Crystal record: Ir4Ru5 (I4/mmm)

This crystal was modelled from Ir4Co5 (I4/mmm) by replacing Co by Ru.

Structure relaxed by PBEsol in our DFT code. Also run on that structure: the hybrid HSE06 (our DFT code). Relaxed separately: the machine-learned potential PET-OMat-S.

Computing times, on virtual CPUs of a shared AMD EPYC server
Method | k-points | One run
PBEsol (our DFT code) | 10×10×10 | 42 s on 2 CPUs
r2SCAN (Quantum ESPRESSO) | 10×10×10 | not given
HSE06 (our DFT code) | 10×10×10 | 2.2 min on 16 CPUs
PET-OMat-S | n/a | under 1 s on 1 CPU
PBEsol+DMFT (w2dynamics) | 10×10×10 | not given
One run is the wall time to compute the 9-atom cell from scratch, at fixed geometry with those k-points, plus any analysis of its bands, orbitals and charges, which differs between methods. DMFT's k-points and times are for primitive cells, which can have fewer atoms, and one run covers its bands and all the iterations of its loop.

HSE06 tends to make a metal's bands too wide and its moments too large, so a GGA is often nearer to measurement. The density of states is a broadened average over interpolated bands, and can be 20% or more from the value at the Fermi level itself.

The crystal is tetragonal (I4/mmm). Its primitive cell in fractional coordinates:
a, b, c = 5.998, 5.998, 5.998 Å; α, β, γ = 95.74°, 95.74°, 143.12°
Ru 0 0 0
Ru 0 0.3355 0.3355
Ru 0 0.6645 0.6645
Ru 0.3355 0 0.3355
Ru 0.6645 0 0.6645
Ir 0.3332 0.3332 0.6664
Ir 0.6668 0.6668 0.3336
Ir 0.3332 0.6668 0
Ir 0.6668 0.3332 0

At 0 K, PET-OMat-S finds no imaginary vibration in a supercell of 72 atoms.

Property | Method and value
Formation energy (eV/atom) | PBEsol gives −0.015, PET-OMat-S gives −0.011
Volume per atom (Å³) | PBEsol gives 13.65, PET-OMat-S gives 14.09
Bulk modulus (GPa) | PET-OMat-S gives 317
Density of states within 0.4 eV of E_F (states/eV per atom) | PBEsol gives 0.91, HSE06 gives 0.71

It has no band gap in PBEsol, and the states at the Fermi level are mainly Ru d and Ir d. It has none in HSE06 either. Dynamical mean-field theory (PBEsol+DMFT in w2dynamics; U = 4.7 eV and J = 0.62 eV on Ru d) describes the paramagnet at 600 K. Such results depend on U and J. The paramagnet is a Fermi liquid. It has a mass enhancement of 1.1 and no large unscreened d moment.